Computed properties of InNbS4 (Cmmm)

InNbS4 was derived from InVS4 (Cmmm; itself made from SnO2 by substitution) by replacing V by Nb.

The geometry is from PBE (VASP, 500 eV cutoff) under symmetry constraints. Values from the machine-learned potential MACE-MPA-0 follow a separate relaxation.

Computing times, on virtual CPUs of a shared server
Method | k-points | One run
PBE (VASP) | 7×7×11 | 3.6 min on 1 CPU
r2SCAN (VASP) | 7×7×11 | 4.5 min on 2 CPUs
MACE-MPA-0 | n/a | under 1 s on 1 CPU
One run is the wall time to compute the 6-atom cell from scratch, at fixed geometry with those k-points, plus any analysis of its bands, orbitals and charges, which differs between methods.

A machine-learned potential finds that this structure, once disturbed, distorts and gains at least 44 meV per atom. The formation energy's elemental references include the S8 molecule.

The crystal is orthorhombic, Cmmm (No. 65), with a = 8.426 Å, b = 9.016 Å, c = 3.643 Å. Its sites are S 4h (0.207, 0, 1/2), 4i (0, 0.317, 0); Nb 2c (0, 1/2, 1/2); In 2a (0, 0, 0). Nb has 6 S at 2.46 to 2.47 Å; In has 6 S at 2.52 to 2.86 Å.

Method | Formation energy (eV/atom) | Volume per atom (Å³)
PBE | −0.583 | 23.06
MACE-MPA-0 | −0.570 | 22.83

It has no band gap in PBE.

At 0 K, MACE-MPA-0 finds it unstable, with imaginary vibration at the zone centre (down to 110i cm⁻¹).